Trigonal Na2Mg2Si2O7 from first principles

Na2Mg2Si2O7 was built from K2Mg2Si2O7 (P-31m) by replacing K by Na.

Method
The geometry is from r2SCAN (VASP, 520 eV cutoff) under symmetry constraints. Single-point runs followed with the hybrid HSE06 (Quantum ESPRESSO). Values from PBEsol (VASP) and the machine-learned potential PET-OMAD-S follow a separate relaxation.

Computing times, on virtual CPUs of a shared AMD EPYC server
Method | k-points | One run
r2SCAN (VASP) | 6×6×4 | not given
PBEsol (VASP) | 6×6×4 | not given
HSE06 (Quantum ESPRESSO) | 3×3×2 | 3.9 min on 16 CPUs
PBE0 (Quantum ESPRESSO) | 3×3×2 | 4.1 min on 16 CPUs
HSE06+BSE (VASP) | 5×5×3 | not given
PET-OMAD-S | n/a | under 1 s on 1 CPU
One run is the wall time to compute the 13-atom cell from scratch, at fixed geometry with those k-points, plus any analysis of its bands, orbitals and charges, which differs between methods. The time of a method with +BSE in its name includes its semilocal bands and screening, but not the run whose gap it borrows.

Structure
Trigonal, P-31m (No. 162), with a = 4.988 Å, c = 6.418 Å
O 1a (0, 0, 0), 6k (0, 0.3183, 0.313)
Mg 2d (1/3, 2/3, 1/2)
Si 2e (0, 0, 0.255)
Na 2c (1/3, 2/3, 0)

Stability
At 0 K, PBEsol finds it unstable, with imaginary vibration at the zone centre (down to 101i cm⁻¹).

Properties
Property | Method and value
Band gap (eV) | r2SCAN gives 4.91, HSE06 gives 5.82, PBEsol gives 4.01
Formation energy (eV/atom) | r2SCAN gives −2.849, PBEsol gives −2.662
Volume per atom (Å³) | r2SCAN gives 10.64, PBEsol gives 10.75, PET-OMAD-S gives 10.76
Bulk modulus (GPa) | PBEsol gives 117, PET-OMAD-S gives 114
Harmonic-mean electron mass (m_e) | r2SCAN gives 0.439, PBEsol gives 0.416
Mean electronic permittivity | PBEsol gives 2.84
Shear modulus (GPa) | PBEsol gives 65, PET-OMAD-S gives 62
Debye temperature from elasticity (K) | PBEsol gives 687, PET-OMAD-S gives 670
Highest TO phonon at Γ (cm⁻¹) | PBEsol gives 1086, PET-OMAD-S gives 1074

In r2SCAN the gap is direct; the valence edge is mainly O p; the conduction edge is mainly Na s and O s. Excitons were added by the Bethe-Salpeter equation (HSE06+BSE, in VASP), on PBEsol bands moved rigidly to the gap of HSE06. The equation's k-mesh and limited bands can put its refractive index 5% off, or 10% near the absorption edge. HSE06's gap is often 1 to 3 eV too narrow in a wide-gap crystal, and about 1 eV in a thin film, which puts the excitons too low by as much, and an index up to 15% too high. In HSE06+BSE, the mean refractive index at 589 nm is 1.76.